Relaxed structures: Si3CGe2

Films of Si3CGe2 with (100) faces were cut to different thicknesses. Each has the bulk's composition, and bare surfaces. Indices refer to the conventional cell of the ordered crystal (I-4m2). The in-plane lattice was held at the bulk's, and all atoms relaxed.

Si3CGe2 (I-4m2), relaxed in PBEsol (Quantum ESPRESSO):
{"group": "I-4m2", "cell": {"a": 3.61, "c": 15.604}, "sites": [["C", "2d", 0, 0.5, 0.75], ["Ge", "4f", 0, 0.5, 0.0933], ["Si", "2a", 0, 0, 0], ["Si", "4e", 0, 0, 0.3121]]}

The (100) surface of Si3CGe2 (I-4m2), 3.6 Å film, relaxed in PBEsol (Quantum ESPRESSO):
12
Lattice="3.6097 0 0 0 15.6044 0 0 0 14.8056" pbc="T T F"
Ge 0 1.561 4.478
Si 1.805 2.469 5.675
Si 0 15.481 6.135
C 1.805 4.008 6.617
Si 0 4.679 6.947
Ge 1.805 14.714 7.284
Ge 0 6.912 7.521
Si 1.805 12.481 7.858
C 0 11.81 8.189
Si 1.805 7.679 8.671
Si 0 10.272 9.13
Ge 1.805 9.364 10.328

The (100) surface of Si3CGe2 (I-4m2), 5.4 Å film, relaxed in PBEsol (Quantum ESPRESSO):
18
Lattice="3.6097 0 0 0 15.6044 0 0 0 16.6113" pbc="T T F"
Ge 0 1.43 5.955
Ge 0 6.074 6.025
C 0 12.011 6.705
Si 1.805 12.535 6.887
Si 1.805 2.68 6.993
Si 1.805 7.272 7.063
Si 0 0.707 8.306
C 1.805 4.013 8.306
Si 0 5.087 8.306
Ge 1.805 9.366 8.306
Si 0 11.038 8.306
Ge 1.805 14.522 8.306
Si 1.805 7.272 9.549
Si 1.805 2.68 9.618
Si 1.805 12.535 9.724
C 0 12.011 9.907
Ge 0 6.074 10.586
Ge 0 1.43 10.656

The (100) surface of Si3CGe2 (I-4m2), 7.2 Å film, relaxed in PBEsol (Quantum ESPRESSO):
24
Lattice="3.6097 0 0 0 15.6044 0 0 0 18.4169" pbc="T T F"
Ge 0 1.801 6.06
Ge 0 5.75 6.405
C 0 12.048 6.591
Si 1.805 12.714 6.587
Si 1.805 7.089 7.097
Si 1.805 2.649 7.395
Si 0 10.772 7.923
Ge 1.805 9.237 8.015
Ge 1.805 14.526 8.067
Si 0 0.503 8.16
Si 0 4.865 8.69
C 1.805 3.872 8.813
C 0 11.674 9.604
Si 1.805 12.667 9.727
Si 1.805 8.305 10.257
Ge 0 1.435 10.402
Ge 0 6.724 10.35
Si 1.805 2.97 10.494
Si 0 10.451 11.022
Si 0 14.891 11.32
C 1.805 4.245 11.826
Si 0 4.912 11.83
Ge 1.805 13.552 12.012
Ge 1.805 9.603 12.357
